Computed properties of SnMoSSe3 (P3m1)

This crystal was modelled from WMoSSe3 (P3m1; itself made from MoSe2 by substitution) by replacing W by Sn.

We optimised the atoms and lattice with plane-wave PBE+D3(BJ) in VASP, keeping the symmetry.

Computing times, on virtual CPUs of a shared server
Method | k-points | One run
PBE+D3(BJ) (VASP) | 12×12×3 | 1.9 min on 1 CPU
rSCAN (VASP) | 12×12×3 | 6.4 min on 1 CPU
One run is the wall time to compute the 6-atom cell from scratch, at fixed geometry with those k-points, plus any analysis of its bands, orbitals and charges, which differs between methods.

The density of states is a broadened average over interpolated bands, and can be 20% or more from the value at the Fermi level itself. The formation energy's elemental references include the S8 molecule.

The crystal is trigonal (P3m1). Its primitive cell in extended XYZ format, in Å:
6
Lattice="3.479 0 0 -1.7395 3.0129 0 0 0 12.2758" pbc="T T T"
S 0 0 1.363
Se 1.739 1.004 10.846
Se 0 0 4.775
Se 1.739 1.004 7.627
Mo 0 0 9.236
Sn 1.739 1.004 2.98

Method | Formation energy (eV/atom) | Volume per atom (Å³) | Density of states at E_F (states/eV per atom)
PBE+D3(BJ) | −0.351 | 21.45 | 0.19

It has no band gap in PBE+D3(BJ).